Relaxed structures: Pb5S2Se3

In Pb5S2Se3, a fraction x of the Pb atoms was replaced by Sn. Every composition used one cell of 10 atoms with 5 of these sites, and the atoms and the lattice relaxed.

SnPb4S2Se3 (Imm2), relaxed in PBEsol:
{"group": "Imm2", "cell": {"a": 4.228, "b": 6.006, "c": 21.199}, "sites": [["Pb", "2a", 0, 0, 0.1036], ["Pb", "2a", 0, 0, 0.296], ["Pb", "2a", 0, 0, 0.5019], ["Pb", "2a", 0, 0, 0.8958], ["S", "2b", 0, 0.5, 0.2959], ["S", "2b", 0, 0.5, 0.6999], ["Se", "2b", 0, 0.5, 0.1051], ["Se", "2b", 0, 0.5, 0.4986], ["Se", "2b", 0, 0.5, 0.8986], ["Sn", "2a", 0, 0, 0.7046]]}

SnPb4S2Se3 (Imm2), relaxed in HSE06:
{"group": "Imm2", "cell": {"a": 4.278, "b": 6.076, "c": 21.451}, "sites": [["Pb", "2a", 0, 0, 0.1027], ["Pb", "2a", 0, 0, 0.295], ["Pb", "2a", 0, 0, 0.5006], ["Pb", "2a", 0, 0, 0.8951], ["S", "2b", 0, 0.5, 0.2973], ["S", "2b", 0, 0.5, 0.7009], ["Se", "2b", 0, 0.5, 0.1058], ["Se", "2b", 0, 0.5, 0.4998], ["Se", "2b", 0, 0.5, 0.8993], ["Sn", "2a", 0, 0, 0.7036]]}

Sn3Pb2S2Se3 (Imm2), relaxed in PBEsol:
{"group": "Imm2", "cell": {"a": 4.189, "b": 5.938, "c": 20.967}, "sites": [["Pb", "2a", 0, 0, 0.7031], ["Pb", "2a", 0, 0, 0.8985], ["S", "2b", 0, 0.5, 0.2996], ["S", "2b", 0, 0.5, 0.7008], ["Se", "2b", 0, 0.5, 0.0976], ["Se", "2b", 0, 0.5, 0.5043], ["Se", "2b", 0, 0.5, 0.8965], ["Sn", "2a", 0, 0, 0.1046], ["Sn", "2a", 0, 0, 0.296], ["Sn", "2a", 0, 0, 0.4991]]}

Sn3Pb2S2Se3 (Imm2), relaxed in HSE06:
{"group": "Imm2", "cell": {"a": 4.217, "b": 6.012, "c": 21.61}, "sites": [["Pb", "2a", 0, 0, 0.7081], ["Pb", "2a", 0, 0, 0.9039], ["S", "2b", 0, 0.5, 0.2959], ["S", "2b", 0, 0.5, 0.693], ["Se", "2b", 0, 0.5, 0.0944], ["Se", "2b", 0, 0.5, 0.4995], ["Se", "2b", 0, 0.5, 0.8904], ["Sn", "2a", 0, 0, 0.1089], ["Sn", "2a", 0, 0, 0.3009], ["Sn", "2a", 0, 0, 0.505]]}

Sn4PbS2Se3 (Imm2), relaxed in PBEsol:
{"group": "Imm2", "cell": {"a": 4.167, "b": 5.902, "c": 20.845}, "sites": [["Pb", "2a", 0, 0, 0.7043], ["S", "2b", 0, 0.5, 0.3036], ["S", "2b", 0, 0.5, 0.7], ["Se", "2b", 0, 0.5, 0.0988], ["Se", "2b", 0, 0.5, 0.5012], ["Se", "2b", 0, 0.5, 0.8968], ["Sn", "2a", 0, 0, 0.103], ["Sn", "2a", 0, 0, 0.296], ["Sn", "2a", 0, 0, 0.4985], ["Sn", "2a", 0, 0, 0.8979]]}

Sn4PbS2Se3 (Imm2), relaxed in HSE06:
{"group": "Imm2", "cell": {"a": 4.184, "b": 5.995, "c": 21.68}, "sites": [["Pb", "2a", 0, 0, 0.6977], ["S", "2b", 0, 0.5, 0.3077], ["S", "2b", 0, 0.5, 0.71], ["Se", "2b", 0, 0.5, 0.1036], ["Se", "2b", 0, 0.5, 0.506], ["Se", "2b", 0, 0.5, 0.904], ["Sn", "2a", 0, 0, 0.095], ["Sn", "2a", 0, 0, 0.292], ["Sn", "2a", 0, 0, 0.4937], ["Sn", "2a", 0, 0, 0.8904]]}

Sn5S2Se3 (Immm), relaxed in r2SCAN:
{"group": "Immm", "cell": {"a": 4.195, "b": 5.945, "c": 20.973}, "sites": [["S", "4j", 0, 0.5, 0.2997], ["Se", "2b", 0, 0.5, 0.5], ["Se", "4j", 0, 0.5, 0.1021], ["Sn", "2c", 0, 0, 0.5], ["Sn", "4i", 0, 0, 0.1033], ["Sn", "4i", 0, 0, 0.2959]]}

Sn5S2Se3 (Immm), relaxed in PBEsol:
{"group": "Immm", "cell": {"a": 4.145, "b": 5.874, "c": 20.718}, "sites": [["S", "4j", 0, 0.5, 0.2999], ["Se", "2b", 0, 0.5, 0.5], ["Se", "4j", 0, 0.5, 0.1022], ["Sn", "2c", 0, 0, 0.5], ["Sn", "4i", 0, 0, 0.1034], ["Sn", "4i", 0, 0, 0.2956]]}

Sn5S2Se3 (Immm), relaxed in HSE06:
{"group": "Immm", "cell": {"a": 4.191, "b": 5.943, "c": 20.973}, "sites": [["S", "4j", 0, 0.5, 0.2997], ["Se", "2b", 0, 0.5, 0.5], ["Se", "4j", 0, 0.5, 0.1021], ["Sn", "2c", 0, 0, 0.5], ["Sn", "4i", 0, 0, 0.1032], ["Sn", "4i", 0, 0, 0.2958]]}
